Relaxed structures: WMoGe2Si2

Films of WMoGe2Si2 with (010) faces were cut to different thicknesses. Each has the bulk's composition, and bare surfaces. Indices refer to the conventional cell of the ordered crystal (Amm2). The in-plane lattice was held at the bulk's, and all atoms relaxed.

The (010) surface of WMoGe2Si2 (Amm2), 4.6 Å film, relaxed in PBE:
12
Lattice="4.6392 0 0 0 8.0726 0 0 0 15.3233" pbc="T T F"
Ge 2.32 5.281 6.101
Ge 0 6.886 6.27
Si 2.32 2.605 6.477
Mo 0 3.953 6.556
W 2.32 0.071 6.825
Si 0 1.386 6.769
W 2.32 4.108 8.498
Si 0 5.422 8.554
Si 2.32 6.641 8.846
Mo 0 7.99 8.767
Ge 0 2.85 9.053
Ge 2.32 1.245 9.222

The (010) surface of WMoGe2Si2 (Amm2), 7.0 Å film, relaxed in PBE:
18
Lattice="4.6392 0 0 0 8.0726 0 0 0 17.6466" pbc="T T F"
Ge 2.32 5.257 6.309
Ge 0 6.853 6.297
Si 0 1.33 6.532
Si 2.32 2.701 6.54
W 2.32 0.048 6.669
Mo 0 3.984 6.664
Ge 2.32 1.343 8.823
Ge 0 2.696 8.823
W 2.32 4.088 8.823
Si 0 5.385 8.823
Si 2.32 6.729 8.823
Mo 0 8.031 8.823
W 2.32 0.048 10.978
Mo 0 3.984 10.982
Si 0 1.33 11.115
Si 2.32 2.701 11.107
Ge 2.32 5.257 11.338
Ge 0 6.853 11.35

The (010) surface of WMoGe2Si2 (Amm2), 9.3 Å film, relaxed in PBE:
24
Lattice="4.6392 0 0 0 8.0726 0 0 0 19.9699" pbc="T T F"
Ge 2.32 5.222 6.288
Ge 0 6.896 6.263
W 2.32 0.078 6.637
Si 0 1.349 6.566
Si 2.32 2.678 6.563
Mo 0 3.953 6.634
Si 0 5.378 8.731
Si 2.32 6.735 8.735
W 2.32 4.075 8.835
Mo 0 8.038 8.845
Ge 2.32 1.335 8.871
Ge 0 2.698 8.868
W 2.32 0.038 11.135
Mo 0 4.001 11.125
Ge 2.32 5.372 11.099
Ge 0 6.734 11.102
Si 0 1.342 11.239
Si 2.32 2.698 11.235
W 2.32 4.114 13.333
Mo 0 7.989 13.336
Si 0 5.386 13.404
Si 2.32 6.715 13.407
Ge 2.32 1.186 13.682
Ge 0 2.86 13.707
